Relaxed structures: Rh8FeCo

In Rh8FeCo, every Rh atom was replaced by Ni, Cu or Ir. Each began in the structure of Rh8FeCo, and the atoms and the lattice relaxed within its symmetry.

Rh8FeCo (Cmmm), spin-polarized, relaxed in r2SCAN (VASP):
{"group": "Cmmm", "cell": {"a": 3.805, "b": 18.577, "c": 3.806}, "sites": [["Co", "2c", 0, 0.5, 0.5], ["Fe", "2a", 0, 0, 0], ["Rh", "4i", 0, 0.1997, 0], ["Rh", "4i", 0, 0.4043, 0], ["Rh", "4j", 0, 0.096, 0.5], ["Rh", "4j", 0, 0.3007, 0.5]]}

Ni8FeCo (Cmmm), spin-polarized, relaxed in PBEsol (VASP):
{"group": "Cmmm", "cell": {"a": 3.458, "b": 17.479, "c": 3.458}, "sites": [["Co", "2c", 0, 0.5, 0.5], ["Fe", "2a", 0, 0, 0], ["Ni", "4i", 0, 0.201, 0], ["Ni", "4i", 0, 0.3997, 0], ["Ni", "4j", 0, 0.1002, 0.5], ["Ni", "4j", 0, 0.2995, 0.5]]}

Cu8FeCo (Cmmm), spin-polarized, relaxed in PBEsol (VASP):
{"group": "Cmmm", "cell": {"a": 3.521, "b": 18.12, "c": 3.526}, "sites": [["Co", "2c", 0, 0.5, 0.5], ["Cu", "4i", 0, 0.2003, 0], ["Cu", "4i", 0, 0.4002, 0], ["Cu", "4j", 0, 0.1, 0.5], ["Cu", "4j", 0, 0.3, 0.5], ["Fe", "2a", 0, 0, 0]]}

Ir8FeCo (Cmmm), spin-polarized, relaxed in PBEsol (VASP):
{"group": "Cmmm", "cell": {"a": 3.805, "b": 18.518, "c": 3.805}, "sites": [["Co", "2c", 0, 0.5, 0.5], ["Fe", "2a", 0, 0, 0], ["Ir", "4i", 0, 0.1984, 0], ["Ir", "4i", 0, 0.4062, 0], ["Ir", "4j", 0, 0.0938, 0.5], ["Ir", "4j", 0, 0.3021, 0.5]]}

Ni8FeCo (Cmmm), held on the lattice of Rh8FeCo, spin-polarized, relaxed in r2SCAN (VASP):
{"group": "Cmmm", "cell": {"a": 3.804, "b": 18.584, "c": 3.805}, "sites": [["Co", "2c", 0, 0.5, 0.5], ["Fe", "2a", 0, 0, 0], ["Ni", "4i", 0, 0.2018, 0], ["Ni", "4i", 0, 0.398, 0], ["Ni", "4j", 0, 0.1018, 0.5], ["Ni", "4j", 0, 0.2984, 0.5]]}

Ni8FeCo (Cmmm), held on the lattice of Rh8FeCo, spin-polarized, relaxed in PBEsol (VASP):
{"group": "Cmmm", "cell": {"a": 3.758, "b": 18.407, "c": 3.758}, "sites": [["Co", "2c", 0, 0.5, 0.5], ["Fe", "2a", 0, 0, 0], ["Ni", "4i", 0, 0.2017, 0], ["Ni", "4i", 0, 0.4005, 0], ["Ni", "4j", 0, 0.0994, 0.5], ["Ni", "4j", 0, 0.2989, 0.5]]}
